Relaxed structures: In3GaO6

In In3GaO6, one In atom in 12 (site 2 of 3) was replaced by Mo or Sn. All runs used one cell of 40 atoms, in which the atoms and the lattice relaxed.

Mo substituting for In (site 2 of 3) in In3GaO6 (R3), 1 in 12, spin-polarized, relaxed in PBEsol (VASP):
{"group": "R3", "cell": {"a": 10.787, "c": 14.189}, "sites": [["Ga", "3a", 0, 0, 0.1477], ["Ga", "9b", 0.166, 0.8316, 0.4793], ["In", "3a", 0, 0, 0.3629], ["In", "3a", 0, 0, 0.8626], ["In", "9b", 0.1664, 0.3343, 0.6955], ["In", "9b", 0.1667, 0.8319, 0.975], ["In", "9b", 0.1678, 0.8319, 0.1921], ["Mo", "3a", 0, 0, 0.6502], ["O", "9b", 0.0206, 0.8484, 0.0835], ["O", "9b", 0.0209, 0.3501, 0.085], ["O", "9b", 0.0226, 0.1751, 0.5821], ["O", "9b", 0.0286, 0.69, 0.5775], ["O", "9b", 0.1441, 0.002, 0.2458], ["O", "9b", 0.1504, 0.6709, 0.0834], ["O", "9b", 0.1573, 0.1432, 0.7484], ["O", "9b", 0.1604, 0.4712, 0.5779]]}

Sn substituting for In (site 2 of 3) in In3GaO6 (R3), 1 in 12, relaxed in PBEsol (VASP):
{"group": "R3", "cell": {"a": 10.813, "c": 14.249}, "sites": [["Ga", "3a", 0, 0, 0.1475], ["Ga", "9b", 0.1663, 0.8316, 0.4794], ["In", "3a", 0, 0, 0.3617], ["In", "3a", 0, 0, 0.8645], ["In", "9b", 0.1664, 0.8323, 0.1907], ["In", "9b", 0.1665, 0.8312, 0.9745], ["In", "9b", 0.1665, 0.3363, 0.6959], ["O", "9b", 0.0209, 0.8491, 0.083], ["O", "9b", 0.0216, 0.3506, 0.0852], ["O", "9b", 0.0219, 0.1798, 0.583], ["O", "9b", 0.0284, 0.6909, 0.5777], ["O", "9b", 0.144, 0.0024, 0.2452], ["O", "9b", 0.1506, 0.6705, 0.0838], ["O", "9b", 0.1558, 0.1442, 0.7497], ["O", "9b", 0.1601, 0.4709, 0.5782], ["Sn", "3a", 0, 0, 0.6476]]}
